Relaxed structures from a DFT study of As on O's site in WO3 (P21/c)

They can include metastable forms and reference structures, such as a clean host or a free molecule. Learned potentials proposed many of the starting structures, and made any amorphous part.

A periodic cell (AsO119W40, charge +5), relaxed in r2SCAN:
160
Lattice="5.0934 -10.3897 7.7434 -10.3788 -5.1948 -7.7494 5.4774 -10.3897 -7.7316" pbc="T T T"
W -3.476 -14.235 -13.773
O -1.006 -16.594 -11.538
O -3.978 -14.629 -11.53
O -2.603 -17.979 -9.899
W 1.541 -14.166 -9.923
O 0 -13.173 -9.887
O -2.59 -12.772 -9.946
O 0.04 -18.433 -9.832
O -5.292 -13.169 -9.834
W -1.033 -21.914 -9.71
W -3.59 -14.208 -9.661
O -7.489 -10.28 -9.613
O -2.212 -20.589 -9.45
O -2.246 -15.394 -9.491
O -4.876 -10.61 -9.456
W -0.951 -16.94 -9.407
O 0.42 -15.772 -9.393
W -1.023 -11.564 -9.359
O -2.239 -10.206 -9.427
O -4.896 -15.76 -9.312
W -6.318 -11.675 -9.298
O 0.478 -10.575 -9.35
O -1.164 -22.562 -7.83
O 1.548 -19.182 -7.755
O -3.758 -8.803 -7.772
O -1.145 -17.204 -7.683
O 1.515 -13.961 -7.748
O -3.749 -13.916 -7.74
O -1.148 -12.011 -7.668
O -6.44 -6.793 -7.668
O -6.446 -12.03 -7.589
O 4.147 -11.923 -7.636
W -1.2 -22.178 -6.117
O -0.096 -20.578 -6.051
O -0.134 -15.376 -6.075
W 1.38 -14.412 -6.058
O -0.096 -10.171 -6.077
W -3.791 -9.172 -6.064
W 1.408 -9.174 -6.072
O 2.606 -20.982 -6.008
W 1.48 -19.563 -6.045
O -2.701 -15.807 -6.046
O 2.575 -15.783 -6.003
O 5.197 -15.356 -6.037
W -3.816 -14.425 -5.981
O -2.686 -10.596 -6.006
O 2.59 -10.558 -5.976
O -5.371 -10.167 -6.045
O -8.021 -5.355 -6.006
O -5.405 -4.973 -6.048
O 5.119 -9.979 -5.826
W 4.107 -11.886 -5.734
O 0.38 -17.974 -5.56
O 5.668 -12.746 -5.615
W -6.372 -11.751 -5.59
O -4.924 -7.589 -5.559
O 0.35 -7.574 -5.552
O 2.945 -23.515 -5.467
O -2.323 -18.378 -5.512
O 2.978 -18.38 -5.529
W -1.149 -17.011 -5.504
W 4.113 -16.948 -5.513
O -2.292 -13.198 -5.513
O 2.998 -13.22 -5.482
O 0.396 -12.77 -5.547
O -4.89 -12.749 -5.51
W -1.149 -11.793 -5.503
O -7.612 -7.982 -5.542
O -2.329 -7.979 -5.532
O 2.949 -7.908 -5.544
W -6.436 -6.611 -5.519
W -1.162 -6.569 -5.506
O 0.259 -23.081 -5.44
As 4.58 -9.412 -4.145
O 1.383 -19.791 -3.906
O -3.858 -14.608 -3.92
O 1.37 -14.621 -3.901
O 6.655 -14.563 -3.888
O 4.187 -11.21 -3.879
O -3.888 -9.435 -3.885
O 1.369 -9.378 -3.911
O -3.905 -4.192 -3.897
O 4.134 -21.686 -3.793
O -1.195 -16.561 -3.812
O 4.085 -16.557 -3.806
O -1.164 -11.369 -3.801
O -6.447 -11.247 -3.824
O -1.202 -6.158 -3.805
O 2.552 -7.585 -2.259
W 1.367 -19.378 -2.198
W 6.65 -19.368 -2.193
O -2.761 -18 -2.187
O 2.506 -17.986 -2.177
O 7.798 -17.976 -2.242
W -3.886 -14.17 -2.202
W 1.402 -14.224 -2.194
W 6.601 -14.162 -2.181
O -5.438 -13.189 -2.215
O -2.765 -12.775 -2.181
O 2.511 -12.793 -2.224
W -3.782 -9.051 -2.179
W 1.35 -8.96 -2.209
O -2.769 -7.585 -2.211
W 1.39 -3.813 -2.19
O -2.774 -2.393 -2.158
O -0.172 -18.383 -2.132
O 5.109 -18.384 -2.139
O -0.164 -13.198 -2.126
O 5.08 -13.167 -2.134
O -0.172 -7.98 -2.129
O -0.159 -2.793 -2.053
O 8.176 -20.585 -1.713
O -5.019 -15.765 -1.666
O 5.551 -15.776 -1.651
O -2.43 -15.39 -1.689
O 2.866 -15.394 -1.686
O -2.389 -10.21 -1.703
O 2.842 -10.199 -1.724
O -2.447 -5 -1.681
W -1.241 -16.793 -1.634
W 4.05 -16.803 -1.636
O 0.258 -15.779 -1.647
W -1.159 -11.651 -1.636
W 4.001 -11.6 -1.596
O -5.016 -10.609 -1.638
O 0.275 -10.559 -1.621
W -1.249 -6.36 -1.63
O 0.264 -5.384 -1.639
O 6.642 -19.144 -0.031
O 1.33 -13.955 -0.014
O 6.643 -14.004 -0.012
O -3.964 -13.911 -0.01
O 1.404 -8.714 -0.014
O 1.406 -3.639 -0.032
O 3.954 -17.196 0.067
O -1.317 -12.008 0.073
O 3.872 -12.001 0.103
O -1.347 -6.795 0.068
O 2.398 -15.768 1.723
O 5.022 -15.379 1.686
W 1.223 -14.4 1.681
W 6.5 -14.327 1.704
O 5.02 -10.152 1.723
O -0.252 -10.13 1.686
W 1.312 -9.083 1.694
W 1.279 -4.02 1.676
O 7.734 -15.75 1.844
O 2.424 -10.539 1.758
O 2.405 -5.416 1.764
O 5.446 -12.75 2.123
O 2.751 -13.16 2.248
O 0.15 -12.766 2.199
W 3.878 -11.778 2.227
W -1.25 -11.635 2.23
O 0.189 -7.556 2.174
O 2.821 -7.954 2.263
O 6.4 -14.541 3.834
O 1.183 -9.408 3.837
O 3.929 -11.391 3.959
W 3.876 -11.572 6.018

A periodic cell (AsO47W16, charge +5), relaxed in r2SCAN:
64
Lattice="0 -10.3897 0 10.5708 0 0.0118 5.0934 -5.1948 7.7434" pbc="T T T"
O 3.868 -6.823 0.039
O 9.341 -6.744 0.011
O 2.364 -10.591 1.539
W 1.369 -3.749 1.544
O 7.654 -10.727 1.633
O 4.994 -10.165 1.621
W 6.603 -9.248 1.618
O 7.653 -5.429 1.614
O 4.965 -5.01 1.593
O 10.279 -10.258 1.669
W 6.333 -3.891 1.716
O 2.311 -5.522 1.904
O 8.131 -8.131 2.044
O 10.825 -7.687 1.998
O 5.556 -7.619 2.046
W 8.983 -6.544 2.015
O 10.533 -5.168 1.976
O 2.882 -2.857 1.985
O 10.764 -2.443 1.996
W 3.854 -11.584 2.063
W 3.989 -6.749 2.137
O 5.447 -2.362 2.095
W 11.678 -9.295 2.203
O 2.807 -8.12 2.205
O 8.069 -2.928 2.189
W 9.111 -1.488 2.151
As 11.677 -5.981 3.235
O 6.504 -9.434 3.674
O 6.436 -4.341 3.681
O 9.207 -11.499 3.848
O 3.819 -11.386 3.794
O 3.993 -6.283 3.844
O 9.13 -6.32 3.771
O 11.872 -4.193 3.79
O 11.708 -9.622 3.924
W 6.535 -9.052 5.393
O 7.628 -7.635 5.446
W 6.431 -3.874 5.371
O 4.925 -13.247 5.534
O 7.563 -12.9 5.547
O 12.905 -12.788 5.541
O 10.222 -8.052 5.544
O 4.972 -8.013 5.53
O 12.897 -7.655 5.512
O 10.229 -13.228 5.591
W 11.82 -3.795 5.631
W 11.739 -8.967 5.831
O 5.375 -10.603 5.907
O 7.947 -10.282 5.862
O 10.621 -5.419 5.869
O 13.243 -5.086 5.922
W 14.469 -11.592 6.015
O 13.251 -10.244 6.007
W 14.517 -6.467 6.047
W 9.106 -6.398 5.987
O 7.901 -5.036 6.003
W 9.157 -11.672 6.064
O 10.608 -10.624 6.148
O 5.376 -5.345 6.157
O 11.746 -14.07 7.627
O 6.46 -8.885 7.568
O 11.719 -8.712 7.695
O 14.328 -6.868 7.738
O 9.113 -6.783 7.697

A periodic cell (AsO119W40, charge +5), relaxed in r2SCAN:
160
Lattice="5.0934 -10.3897 7.7434 -10.3788 -5.1948 -7.7494 5.4774 -10.3897 -7.7316" pbc="T T T"
W -3.709 -14.47 -13.242
O -1.014 -16.504 -11.566
O -6.351 -11.558 -11.597
O -3.738 -14.759 -11.507
O 0.008 -18.384 -9.91
O -2.589 -17.944 -9.927
W 1.544 -14.19 -9.924
O 0.017 -13.204 -9.856
O -2.608 -12.82 -9.889
O -5.268 -13.224 -9.845
W -3.757 -14.172 -9.6
O -4.846 -10.595 -9.544
O -7.518 -10.172 -9.488
W -1.08 -21.933 -9.403
O -2.215 -20.542 -9.449
W -1.044 -16.793 -9.367
O 0.469 -15.788 -9.385
O -2.223 -15.39 -9.383
W -6.395 -11.571 -9.426
W -1.046 -11.587 -9.359
O -2.232 -10.217 -9.397
O -4.854 -15.795 -9.317
O 1.451 -19.177 -7.776
O -3.813 -8.806 -7.758
O -1.102 -22.252 -7.653
O -1.151 -17.196 -7.665
O 1.536 -13.962 -7.74
O -3.765 -13.879 -7.737
O -1.139 -12.016 -7.653
O -6.408 -11.913 -7.696
O -6.428 -6.797 -7.678
O 4.097 -11.994 -7.647
O -0.108 -15.369 -6.065
W 1.339 -9.205 -6.057
O -7.992 -5.333 -6.073
W 1.494 -19.186 -6.035
O -2.772 -15.758 -6.014
O 2.59 -15.795 -5.997
O 5.213 -15.29 -5.99
W 1.413 -14.4 -6.048
W -4.005 -14.208 -5.962
O -2.736 -10.622 -6.01
O 2.529 -10.621 -6.012
O -0.17 -10.187 -6.014
O -5.404 -10.138 -5.985
O 5.196 -10.149 -6.035
W -3.853 -9.227 -5.997
O 2.492 -21.011 -5.767
O 0.421 -23.192 -5.682
W -1.38 -22.165 -5.623
O 0.123 -20.658 -5.613
O 3.041 -18.356 -5.642
O 0.336 -17.9 -5.597
O -4.94 -12.703 -5.587
O 5.636 -12.71 -5.589
W -6.648 -11.675 -5.556
O 2.969 -8.08 -5.623
O -2.298 -7.996 -5.574
O -7.582 -7.942 -5.571
O -4.917 -7.538 -5.552
O 2.959 -23.597 -5.549
O -2.309 -18.38 -5.518
W -1.382 -16.829 -5.531
W 4.239 -16.773 -5.534
O -2.326 -13.233 -5.521
O 2.973 -13.207 -5.466
O 0.376 -12.772 -5.526
W -1.173 -11.835 -5.493
W 3.998 -11.746 -5.502
O 0.401 -7.573 -5.535
W -1.157 -6.604 -5.52
W -6.368 -6.477 -5.541
As 1.3 -21.522 -4.462
O -3.956 -14.636 -3.962
O 1.346 -14.61 -3.894
O 6.679 -14.531 -3.91
O -3.863 -9.358 -3.936
O 1.379 -9.402 -3.906
O -3.902 -4.211 -3.901
O 4.081 -21.848 -3.787
O 1.52 -19.74 -3.821
O -1.285 -16.491 -3.81
O 4.086 -16.545 -3.805
O -6.566 -11.411 -3.822
O -1.275 -11.437 -3.787
O 4.069 -11.329 -3.803
O -1.215 -6.183 -3.82
W -3.996 -14.248 -2.257
W 6.613 -19.355 -2.177
O 5.09 -18.363 -2.154
O -2.78 -17.96 -2.186
W 1.332 -14.187 -2.193
W 6.631 -14.131 -2.202
O 2.489 -12.789 -2.195
W -3.925 -8.974 -2.213
W 1.321 -9.001 -2.194
O -0.191 -7.99 -2.156
W 1.329 -3.761 -2.217
O -2.771 -2.386 -2.178
O -0.178 -18.346 -2.137
O 7.781 -17.971 -2.096
O 2.495 -17.944 -2.085
O -5.471 -13.219 -2.061
O -0.202 -13.19 -2.106
O 5.091 -13.168 -2.141
O -2.784 -7.589 -2.14
O 2.483 -7.609 -2.123
O -0.177 -2.75 -2.144
W 1.343 -19.294 -1.99
O -2.851 -12.86 -2.031
O -5.024 -10.594 -1.764
O 5.553 -20.981 -1.665
O 8.14 -20.569 -1.66
O 5.586 -15.755 -1.668
O 2.871 -15.372 -1.681
O 0.219 -10.599 -1.678
O -2.453 -10.211 -1.702
O 2.832 -10.203 -1.669
O 0.279 -5.364 -1.691
O -2.411 -4.99 -1.69
W -1.304 -16.746 -1.627
W 4.069 -16.732 -1.626
O 0.226 -15.76 -1.648
O -5.024 -15.737 -1.559
O -2.495 -15.36 -1.587
W -1.287 -11.602 -1.62
W 3.982 -11.599 -1.611
W -1.236 -6.369 -1.648
O 6.522 -19.199 -0.016
O 1.373 -13.943 -0.009
O 6.613 -13.936 -0.022
O 1.258 -8.808 -0.015
O 1.339 -3.526 -0.03
O 4.009 -17.159 0.077
O 3.883 -12.01 0.092
O -1.361 -11.941 0.115
O -1.276 -6.747 0.066
O 2.427 -15.785 1.707
O 5.034 -15.358 1.706
O -0.267 -15.324 1.673
W 1.318 -14.372 1.684
W 6.44 -14.234 1.694
O -0.332 -10.163 1.738
O 4.969 -10.121 1.669
W 1.177 -9.147 1.696
O 2.341 -5.365 1.746
W 1.294 -3.735 1.7
O 7.705 -15.753 1.758
O 2.36 -10.591 1.762
O 5.455 -12.699 2.138
O 2.782 -8.007 2.148
O 0.228 -12.76 2.19
W -1.297 -11.821 2.216
W 3.832 -11.714 2.238
O 0.195 -7.54 2.185
O 2.805 -13.196 2.28
O 6.453 -14.541 3.818
O 1.201 -9.362 3.844
O 3.915 -11.307 3.938
W 3.792 -11.581 6.132

A periodic cell (AsO47W16, charge +5), relaxed in r2SCAN:
64
Lattice="0 -10.3897 0 10.5708 0 0.0118 5.0934 -5.1948 7.7434" pbc="T T T"
O 9.346 -6.992 0.056
O 3.953 -6.748 0.053
O 3.979 -1.766 0.072
O 9.323 -1.473 0.088
O 2.357 -10.747 1.487
O 10.332 -5.094 1.487
W 1.334 -9.323 1.618
O 7.559 -5.354 1.572
W 1.184 -3.948 1.573
O 7.621 -10.566 1.698
O 4.904 -10.208 1.66
W 6.418 -9.26 1.708
O 2.418 -5.268 1.655
W 6.362 -3.781 1.703
W 8.878 -6.451 1.828
O 4.98 -4.949 1.807
O 10.246 -10.028 1.892
O 2.465 -7.862 2.099
O 7.957 -7.946 2.115
O 5.305 -7.632 2.146
O 8.037 -2.781 2.071
W 9.202 -11.766 2.213
W 3.853 -6.556 2.173
O 10.719 -2.394 2.206
W 3.82 -11.794 2.289
O 2.727 -2.796 2.313
O 5.426 -2.289 2.312
O 9.489 -6.279 3.583
O 6.413 -9.425 3.771
O 11.916 -9.434 3.829
O 6.597 -4.199 3.811
O 9.056 -11.434 3.923
O 3.736 -6.246 3.89
O 11.611 -4.365 3.868
O 3.794 -11.268 3.966
As 11.304 -6.132 4.119
O 7.606 -7.611 5.426
O 4.894 -13.195 5.475
O 12.836 -12.761 5.521
W 11.743 -9.102 5.547
W 6.381 -9.006 5.486
O 4.908 -8.004 5.541
O 10.228 -8.032 5.471
W 6.444 -3.836 5.519
O 10.141 -13.215 5.579
O 7.567 -12.817 5.646
W 11.685 -14.063 5.749
O 12.903 -7.682 5.697
O 10.671 -5.598 5.774
O 5.34 -5.414 5.935
W 14.476 -11.62 6.034
O 10.62 -10.623 5.996
O 7.921 -10.159 6.049
O 13.183 -5.027 5.998
W 9.041 -11.56 6.084
O 5.373 -10.604 6.079
W 8.993 -6.581 6.133
W 14.377 -6.383 6.102
O 7.997 -5.088 6.074
O 13.248 -10.292 6.181
O 11.594 -14.029 7.649
O 6.402 -8.668 7.641
O 6.285 -14.054 7.68
O 11.501 -8.748 7.724

A periodic cell (AsO119W40, charge +5), relaxed in r2SCAN:
160
Lattice="5.0934 -10.3897 7.7434 -10.3788 -5.1948 -7.7494 5.4774 -10.3897 -7.7316" pbc="T T T"
W -3.501 -14.552 -13.818
O -6.058 -11.385 -11.775
O -3.635 -14.571 -11.683
O -0.988 -16.601 -11.58
As -4.238 -11.283 -11.407
O 0.047 -18.415 -9.941
O -2.566 -17.977 -9.915
W -3.731 -14.263 -9.935
W 1.538 -14.22 -9.949
O -5.251 -13.231 -9.947
O 0.027 -13.207 -9.923
O -2.578 -12.825 -9.856
O -4.756 -10.78 -9.732
W -1.058 -21.941 -9.516
O -4.808 -15.82 -9.458
O -7.439 -10.2 -9.518
O -2.185 -20.565 -9.398
W -1.033 -16.809 -9.401
O 0.498 -15.814 -9.432
O -2.191 -15.411 -9.447
W -6.536 -11.741 -9.41
W -1.047 -11.624 -9.378
O -2.222 -10.213 -9.435
O 1.496 -19.134 -7.815
O -3.787 -14.018 -7.788
O 1.476 -13.967 -7.77
O -3.805 -8.842 -7.807
O -1.084 -22.413 -7.69
O -1.096 -17.211 -7.694
O -6.412 -11.98 -7.687
O -1.078 -12.009 -7.668
O 4.198 -11.967 -7.663
O -6.316 -6.859 -7.707
O -7.947 -5.559 -6.196
O 2.67 -20.884 -6.066
O 0.057 -20.748 -6.081
W 1.492 -19.508 -6.11
W -3.86 -14.397 -6.076
W 1.416 -14.342 -6.062
O -2.675 -10.631 -6.068
W 1.435 -9.209 -6.071
O -5.377 -5.02 -6.06
O -2.686 -15.796 -6.028
O 2.62 -15.753 -6.05
O -0.054 -15.405 -6.015
O 5.226 -15.364 -6.024
O 2.636 -10.561 -6.044
O -5.341 -10.175 -5.998
O -0.079 -10.183 -6.031
W -3.802 -9.249 -5.989
W -1.481 -21.968 -5.903
O 5.218 -10.069 -5.919
O 2.733 -23.466 -5.568
O -2.346 -18.4 -5.583
O 0.324 -18.05 -5.561
O -2.299 -13.208 -5.557
O 3.004 -13.171 -5.572
O -4.925 -12.762 -5.576
O 5.7 -12.746 -5.564
O -7.519 -8.043 -5.572
O -2.251 -8.031 -5.615
O 3.054 -7.966 -5.566
O 0.433 -7.547 -5.553
O 2.942 -18.331 -5.535
W -1.193 -16.991 -5.532
W 4.061 -16.866 -5.523
O 0.405 -12.772 -5.514
W -6.47 -11.804 -5.539
W -1.155 -11.822 -5.513
W 4.141 -11.775 -5.508
O -4.805 -7.6 -5.533
W -6.343 -6.666 -5.538
W -1.125 -6.605 -5.541
O 1.335 -19.921 -3.858
O -3.876 -14.601 -3.906
O 1.453 -14.597 -3.907
O 6.707 -14.587 -3.891
O -3.803 -9.431 -3.943
O 1.41 -9.425 -3.922
O -3.869 -4.223 -3.922
O 4.006 -21.795 -3.821
O -1.22 -16.611 -3.821
O 4.07 -16.522 -3.808
O -6.521 -11.386 -3.802
O -1.254 -11.379 -3.82
O 4.054 -11.38 -3.801
O -1.212 -6.2 -3.837
W 6.621 -19.377 -2.189
O 5.098 -18.373 -2.184
O -2.766 -17.976 -2.17
O 2.498 -17.943 -2.202
W -4.01 -14.276 -2.191
W 1.355 -14.194 -2.201
W 6.622 -14.137 -2.199
O -5.466 -13.21 -2.173
O -0.171 -13.203 -2.187
O 5.095 -13.188 -2.182
W 1.223 -9.161 -2.201
W -3.882 -8.977 -2.222
O -0.168 -8.011 -2.199
O -2.751 -7.597 -2.195
O 2.49 -7.621 -2.155
W 1.35 -3.773 -2.223
O -0.166 -2.798 -2.18
O -0.164 -18.424 -2.147
O 7.793 -17.983 -2.131
O -2.802 -12.816 -2.135
O 2.504 -12.778 -2.144
O -2.769 -2.418 -2.145
W 1.391 -19.278 -1.96
O 5.551 -20.989 -1.705
W -1.257 -16.77 -1.653
O -5.007 -15.831 -1.729
O 0.292 -15.807 -1.725
O 2.913 -15.377 -1.672
W -1.379 -11.702 -1.664
O -4.999 -10.618 -1.733
O 0.253 -10.648 -1.73
O -2.407 -10.203 -1.661
O 2.874 -10.16 -1.661
W -1.214 -6.37 -1.659
O 0.327 -5.411 -1.706
O -2.383 -4.998 -1.687
O 8.155 -20.575 -1.643
W 4.106 -16.733 -1.643
O 5.628 -15.78 -1.639
O -2.398 -15.379 -1.642
W 3.993 -11.584 -1.644
O 1.347 -3.606 -0.051
O 6.582 -19.164 -0.026
O 4.007 -17.197 0.046
O -4.005 -14.005 -0.015
O 1.3 -13.991 -0.039
O 6.511 -13.861 -0.021
O 1.232 -8.746 -0.041
O -1.288 -6.801 0.043
O -1.342 -12.046 0.052
O 3.95 -11.975 0.067
O 7.526 -15.752 1.64
O 2.409 -15.807 1.682
O 4.954 -15.302 1.705
W 1.262 -14.43 1.658
W 6.304 -14.094 1.707
O 2.34 -10.533 1.686
O -0.282 -10.205 1.717
O 4.983 -10.15 1.721
W 1.117 -9.053 1.676
O 2.422 -5.399 1.717
W 1.28 -3.967 1.664
O 2.72 -13.155 2.187
O 0.061 -12.852 2.188
O 5.388 -12.637 2.194
W -1.375 -11.785 2.201
W 3.696 -11.629 2.208
O 2.775 -8 2.168
O 0.153 -7.545 2.191
O 6.488 -14.548 3.798
O 1.216 -9.375 3.831
O 3.764 -11.312 3.926
W 3.778 -11.61 6.1

A periodic cell (AsO47W16, charge +5), relaxed in r2SCAN:
64
Lattice="0 -10.3897 0 10.5708 0 0.0118 5.0934 -5.1948 7.7434" pbc="T T T"
O 3.82 -6.808 0.048
O 6.916 -3.814 0.026
O 9.3 -6.772 0.05
O 9.285 -1.453 0.065
O 3.809 -1.434 0.054
W 1.492 -9.252 1.636
W 6.298 -9.024 1.627
O 5.018 -4.986 1.597
O 10.216 -4.842 1.552
W 1.074 -3.753 1.592
O 7.656 -10.518 1.702
O 4.9 -10.18 1.699
O 2.36 -5.293 1.688
O 10.207 -9.574 1.833
W 6.454 -3.959 1.756
W 9.009 -6.45 1.85
O 5.583 -2.323 1.85
W 9.005 -11.708 1.993
O 2.343 -10.736 1.99
O 7.912 -7.894 2.013
O 10.776 -2.185 2.033
O 5.255 -7.566 2.088
W 3.709 -6.392 2.148
O 2.862 -2.844 2.108
W 3.974 -1.464 2.179
O 2.497 -7.89 2.277
O 7.687 -5.298 2.318
O 8.101 -2.773 2.285
O 10.134 -7.02 3.078
As 9.663 -9.17 3.606
O 9.356 -11.072 3.748
O 11.743 -4.081 3.75
O 6.446 -9.343 3.764
O 6.198 -3.974 3.775
O 4.118 -11.64 3.922
O 11.459 -9.312 3.923
O 3.808 -6.112 3.872
O 7.667 -7.571 5.421
O 8.087 -5.096 5.448
O 10.185 -13.132 5.507
O 7.644 -12.796 5.456
W 6.445 -8.926 5.471
O 4.911 -7.949 5.542
W 6.709 -3.926 5.459
W 11.698 -3.746 5.466
O 12.925 -12.794 5.591
O 12.899 -7.591 5.634
O 13.323 -10.246 5.749
O 5.027 -13.282 5.843
W 11.979 -9.102 5.784
O 10.207 -8.081 5.814
W 4.061 -11.809 5.932
O 7.957 -10.183 5.943
O 10.627 -5.416 5.934
O 5.365 -10.588 5.993
W 14.452 -6.297 6.022
O 5.421 -5.396 5.98
O 13.247 -4.975 5.991
W 9.126 -11.563 6.107
W 9.246 -6.557 6.103
O 10.647 -10.594 6.176
O 11.54 -13.999 7.648
O 6.419 -8.681 7.623
O 6.736 -14.267 7.653

A periodic cell (AsO119W40, charge +5), relaxed in r2SCAN:
160
Lattice="5.0934 -10.3897 7.7434 -10.3788 -5.1948 -7.7494 5.4774 -10.3897 -7.7316" pbc="T T T"
W -3.406 -14.375 -13.759
O -5.287 -14.904 -13.585
O -5.282 -12.428 -12.553
O -0.976 -16.635 -11.562
O -4.014 -14.504 -11.567
O -0.036 -13.186 -9.96
O -2.62 -17.986 -9.915
W 1.496 -14.164 -9.943
O -2.636 -12.763 -9.919
O 0.043 -18.465 -9.835
O -5.35 -13.22 -9.798
O -7.502 -10.273 -9.721
W -1.051 -21.934 -9.597
O -2.235 -15.395 -9.598
W -3.579 -14.244 -9.647
O -2.225 -20.588 -9.452
O -4.894 -10.637 -9.49
W -0.931 -16.99 -9.44
O -4.888 -15.787 -9.361
O 0.416 -15.784 -9.406
W -1.058 -11.568 -9.387
O -2.253 -10.205 -9.431
W -6.336 -11.705 -9.327
O -1.107 -22.537 -7.76
O 1.545 -19.158 -7.792
O -3.748 -13.991 -7.754
O 1.473 -13.93 -7.76
O -3.764 -8.845 -7.781
O -1.208 -17.177 -7.718
O -1.107 -12.047 -7.699
O -6.412 -6.843 -7.666
O -6.532 -11.948 -7.614
O 4.113 -11.873 -7.624
O -0.121 -20.579 -6.175
W 1.289 -19.431 -6.079
O 2.596 -15.765 -6.054
O -0.12 -15.381 -6.092
W 1.354 -14.392 -6.073
O -2.693 -10.684 -6.059
O -0.16 -10.219 -6.08
W -3.725 -9.217 -6.074
W 1.207 -9.046 -6.091
O -5.394 -5.033 -6.077
W -1.382 -22.126 -6.017
O 2.561 -20.934 -6.001
O -2.743 -15.78 -5.96
O 5.203 -15.346 -6.045
O 2.522 -10.596 -5.965
O -5.361 -10.182 -6.009
O -8.003 -5.491 -6.014
W -3.989 -14.284 -5.947
O 0.32 -17.936 -5.659
O 5.649 -12.661 -5.714
O 2.867 -8.009 -5.663
O 0.291 -7.556 -5.659
O 2.957 -18.378 -5.553
W 4.032 -16.944 -5.554
O -4.922 -12.757 -5.619
W 3.882 -11.731 -5.643
W -6.544 -11.565 -5.577
O -2.296 -8.052 -5.554
W -1.366 -6.443 -5.558
O -2.338 -18.412 -5.535
W -1.347 -16.905 -5.531
O -2.285 -13.246 -5.54
O 0.421 -12.782 -5.512
W -1.161 -11.848 -5.503
O -7.571 -8.051 -5.533
O -4.859 -7.642 -5.535
W -6.374 -6.701 -5.533
O 2.847 -23.516 -5.444
O 2.991 -13.224 -5.429
As 4.574 -9.066 -4.163
O 1.33 -19.782 -3.951
O 1.313 -9.379 -3.953
O 1.37 -14.676 -3.915
O -3.898 -14.575 -3.905
O 6.607 -14.534 -3.898
O 4.197 -11.187 -3.913
O -3.847 -9.484 -3.9
O -3.918 -4.202 -3.914
O 4.063 -21.67 -3.822
O -1.23 -16.582 -3.818
O 4.064 -16.576 -3.843
O -6.438 -11.377 -3.787
O -1.2 -11.42 -3.802
O -1.259 -6.146 -3.84
O 2.499 -12.799 -2.28
O 2.511 -7.587 -2.288
W 1.327 -19.392 -2.237
W 6.704 -19.437 -2.211
O 5.097 -18.423 -2.155
O -2.79 -17.996 -2.172
O 2.471 -17.999 -2.206
O 7.774 -17.975 -2.193
W 1.471 -14.294 -2.211
W -3.932 -14.179 -2.175
W 6.565 -14.153 -2.183
W -3.724 -9.099 -2.191
W 1.298 -8.969 -2.245
O -0.206 -7.988 -2.163
O -2.783 -7.579 -2.244
W 1.412 -3.847 -2.196
O -2.804 -2.4 -2.151
O -0.201 -18.421 -2.142
O -5.472 -13.239 -2.148
O -0.159 -13.233 -2.115
O 5.051 -13.182 -2.132
O -2.797 -12.782 -2.133
O -0.189 -2.816 -1.992
O 8.158 -20.602 -1.766
O 2.821 -10.187 -1.766
O 5.554 -20.996 -1.686
W 4.087 -16.9 -1.681
O -5.027 -15.791 -1.673
O 0.257 -15.806 -1.659
O 5.539 -15.804 -1.676
O -2.427 -15.411 -1.67
O 2.877 -15.415 -1.731
O -5.019 -10.627 -1.662
O -2.366 -10.215 -1.716
W -1.284 -6.352 -1.65
O 0.253 -5.403 -1.683
O -2.458 -4.991 -1.666
W -1.25 -16.801 -1.63
W -1.133 -11.741 -1.647
W 3.973 -11.574 -1.643
O 0.259 -10.578 -1.648
O 6.544 -19.199 -0.069
O 3.907 -17.214 0.031
O -3.923 -13.981 0.015
O 6.643 -14.046 -0.023
O 1.3 -13.945 -0.025
O 1.378 -8.723 -0.046
O -1.347 -6.808 0.047
O 1.418 -3.671 -0.027
O -1.341 -12.019 0.076
O 3.83 -11.981 0.055
O 2.349 -15.78 1.737
O 5.011 -15.398 1.663
W 1.055 -14.228 1.689
W 6.392 -14.231 1.709
O 4.974 -10.17 1.72
O -0.251 -10.145 1.701
W 1.314 -8.971 1.681
W 1.106 -3.804 1.695
O 2.355 -10.593 1.755
O 2.371 -5.401 1.892
O 7.668 -15.764 2.039
O 5.411 -12.728 2.032
O 0.182 -7.551 2.125
O 2.74 -13.228 2.216
O 0.064 -12.782 2.152
W 3.736 -11.737 2.201
W -1.423 -11.472 2.176
O 2.839 -8.008 2.194
O 6.311 -14.458 3.824
O 1.194 -9.382 3.802
O 3.893 -11.435 3.927
W 3.887 -11.648 6.072

A periodic cell (AsO47W16, charge +5), relaxed in HSE06:
64
Lattice="0 -10.3897 0 10.5708 0 0.0118 5.0934 -5.1948 7.7434" pbc="T T T"
O 1.378 -3.579 0.006
O 3.763 -6.707 0.118
O 6.647 -3.549 0.056
O 9.185 -1.41 0.119
O 4.001 -1.643 0.169
W 1.409 -9.082 1.626
W 9.228 -6.632 1.565
O 10.287 -4.988 1.645
O 2.417 -10.512 1.684
O 5.041 -10.213 1.678
W 6.379 -9.022 1.677
O 5.049 -5.013 1.703
W 1.117 -3.833 1.698
O 7.782 -5.327 1.795
W 6.524 -4.04 1.769
O 7.729 -10.455 1.887
O 10.276 -9.939 1.927
O 2.422 -5.263 1.906
W 9.03 -1.357 2.022
O 8.03 -7.848 2.105
O 5.34 -7.553 2.065
O 10.678 -2.307 2.064
W 3.961 -11.821 2.151
O 10.659 -7.49 2.233
O 2.735 -2.697 2.227
O 2.687 -7.929 2.316
W 3.778 -6.433 2.255
O 8.02 -2.747 2.282
O 5.426 -2.43 2.276
As 9.721 -9.393 3.615
O 6.416 -9.204 3.842
O 6.52 -4.244 3.815
O 11.616 -4.069 3.832
O 3.852 -11.226 3.882
O 9.359 -11.168 3.862
O 11.524 -9.41 4.015
O 3.926 -6.18 3.972
W 11.692 -14.084 5.532
O 5.027 -13.128 5.473
O 7.667 -12.8 5.483
O 12.921 -12.791 5.503
W 6.48 -8.865 5.541
O 7.706 -7.528 5.506
W 6.687 -3.883 5.516
O 12.959 -7.627 5.64
O 10.203 -13.065 5.694
W 4.033 -11.679 5.674
O 4.984 -7.854 5.739
O 10.245 -7.938 5.684
W 11.944 -9.046 5.836
O 7.877 -10.185 5.948
O 7.984 -5.074 5.934
O 5.294 -10.494 5.995
O 10.544 -5.335 6.014
O 13.165 -5.011 5.969
O 13.205 -10.262 6.066
W 14.434 -6.256 6.075
O 5.303 -5.232 6.094
W 9.092 -11.531 6.184
O 10.529 -10.474 6.246
W 9.249 -6.526 6.212
O 14.367 -12.152 7.606
O 11.69 -14.002 7.712
O 6.465 -13.925 7.682
